Relaxed structures: HgS

In HgS, every S atom was replaced by Se or Te. Each began in the structure of HgS, and the atoms and the lattice relaxed within its symmetry.

HgSe (P3121), unstable to distortion according to a learned potential, relaxed in LDA (CP2K):
{"group": "P3_121", "cell": {"a": 3.982, "c": 9.757}, "sites": [["Hg", "3a", 0, 0.3402, "2/3"], ["Se", "3b", 0, 0.3113, "1/6"]]}

HgTe (P3121), unstable to distortion according to a learned potential, relaxed in PBEsol (VASP):
{"group": "P3_121", "cell": {"a": 4.253, "c": 10.409}, "sites": [["Hg", "3a", 0, 0.3385, "2/3"], ["Te", "3b", 0, 0.3152, "1/6"]]}

HgSe (P3121), held on the lattice of HgS, relaxed in PBEsol (VASP):
{"group": "P3_121", "cell": {"a": 3.874, "c": 9.508}, "sites": [["Hg", "3a", 0, 0.3334, "2/3"], ["Se", "3b", 0, 0.3332, "1/6"]]}

HgSe (started in P3121), held on the lattice of HgS, relaxed in LDA (CP2K):
{"group": "R-3m", "cell": {"a": 3.835, "c": 9.405}, "sites": [["Hg", "3b", 0, 0, 0.5], ["Se", "3a", 0, 0, 0]]}
